Relaxed structures: W2MoSi6

Biaxial strain was applied to W2MoSi6 in the (001) plane. Positive strain is tensile. Indices refer to the conventional cell of the ordered crystal (C222). On the hexagonal axes of the simpler crystal in which Mo and W aren't told apart, (001) is of the type {0001}. The atoms and the rest of the lattice relaxed, so that the only stress is the imposed one.

W2MoSi6 (C222), -1% biaxial strain in the (001) plane, relaxed in PBEsol:
{"group": "C222", "cell": {"a": 4.528, "b": 7.851, "c": 6.633}, "sites": [["Mo", "2b", 0, 0.5, 0], ["Si", "4g", 0, 0.1634, 0], ["Si", "8l", 0.2468, 0.0818, 0.6674], ["W", "4k", 0.25, 0.25, 0.3333]]}

W2MoSi6 (C222), -0.5% biaxial strain in the (001) plane, relaxed in PBEsol:
{"group": "C222", "cell": {"a": 4.551, "b": 7.89, "c": 6.611}, "sites": [["Mo", "2b", 0, 0.5, 0], ["Si", "4g", 0, 0.1634, 0], ["Si", "8l", 0.2467, 0.0818, 0.6674], ["W", "4k", 0.25, 0.25, 0.3333]]}

W2MoSi6 (C222), +0.5% biaxial strain in the (001) plane, relaxed in PBEsol:
{"group": "C222", "cell": {"a": 4.596, "b": 7.97, "c": 6.569}, "sites": [["Mo", "2b", 0, 0.5, 0], ["Si", "4g", 0, 0.1632, 0], ["Si", "8l", 0.2466, 0.0817, 0.6674], ["W", "4k", 0.25, 0.25, 0.3333]]}

W2MoSi6 (C222), +1% biaxial strain in the (001) plane, relaxed in PBEsol:
{"group": "C222", "cell": {"a": 4.619, "b": 8.009, "c": 6.549}, "sites": [["Mo", "2b", 0, 0.5, 0], ["Si", "4g", 0, 0.1632, 0], ["Si", "8l", 0.2466, 0.0817, 0.6674], ["W", "4k", 0.25, 0.25, "1/3"]]}

W2MoSi6 (C222), +1% biaxial strain in the (001) plane, other dimensions held, relaxed in PBEsol:
{"group": "C222", "cell": {"a": 4.619, "b": 8.009, "c": 6.59}, "sites": [["Mo", "2b", 0, 0.5, 0], ["Si", "4g", 0, 0.1632, 0], ["Si", "8l", 0.2467, 0.0818, 0.6674], ["W", "4k", 0.25, 0.25, 0.3333]]}
